Relaxed structures: AgAuCd2Bi2

Biaxial strain was applied to AgAuCd2Bi2 in the (0001) plane. Positive strain is tensile. Indices refer to the conventional cell of the ordered crystal (R3m). On the cubic axes of the simpler crystal in which Ag and Au aren't told apart, (0001) is of the type {111}. The atoms and the rest of the lattice relaxed, so that the only stress is the imposed one.

AgAuCd2Bi2 (R3m), -1% biaxial strain in the (0001) plane, relaxed in PBE (VASP):
{"group": "R3m", "cell": {"a": 4.783, "c": 23.903}, "sites": [["Ag", "3a", 0, 0, 0.3748], ["Au", "3a", 0, 0, 0.8752], ["Bi", "3a", 0, 0, 0.4989], ["Bi", "3a", 0, 0, 0.9992], ["Cd", "3a", 0, 0, 0.2507], ["Cd", "3a", 0, 0, 0.7511]]}

AgAuCd2Bi2 (R3m), -0.5% biaxial strain in the (0001) plane, relaxed in PBE (VASP):
{"group": "R3m", "cell": {"a": 4.807, "c": 23.738}, "sites": [["Ag", "3a", 0, 0, 0.6252], ["Au", "3a", 0, 0, 0.1248], ["Bi", "3a", 0, 0, 0.0001], ["Bi", "3a", 0, 0, 0.5005], ["Cd", "3a", 0, 0, 0.2495], ["Cd", "3a", 0, 0, 0.7499]]}

AgAuCd2Bi2 (R3m), +0.5% biaxial strain in the (0001) plane, relaxed in PBE (VASP):
{"group": "R3m", "cell": {"a": 4.855, "c": 23.423}, "sites": [["Ag", "3a", 0, 0, 0.6254], ["Au", "3a", 0, 0, 0.1249], ["Bi", "3a", 0, 0, 0.4993], ["Bi", "3a", 0, 0, 0.9987], ["Cd", "3a", 0, 0, 0.2506], ["Cd", "3a", 0, 0, 0.7512]]}

AgAuCd2Bi2 (R3m), +1% biaxial strain in the (0001) plane, relaxed in PBE (VASP):
{"group": "R3m", "cell": {"a": 4.879, "c": 23.275}, "sites": [["Ag", "3a", 0, 0, 0.3746], ["Au", "3a", 0, 0, 0.8751], ["Bi", "3a", 0, 0, 0.0019], ["Bi", "3a", 0, 0, 0.5013], ["Cd", "3a", 0, 0, 0.2482], ["Cd", "3a", 0, 0, 0.749]]}

AgAuCd2Bi2 (R3m), +1% biaxial strain in the (0001) plane, other dimensions held, relaxed in PBE (VASP):
{"group": "R3m", "cell": {"a": 4.879, "c": 23.577}, "sites": [["Ag", "3a", 0, 0, 0.3746], ["Au", "3a", 0, 0, 0.8751], ["Bi", "3a", 0, 0, 0.0011], ["Bi", "3a", 0, 0, 0.5007], ["Cd", "3a", 0, 0, 0.2488], ["Cd", "3a", 0, 0, 0.7496]]}
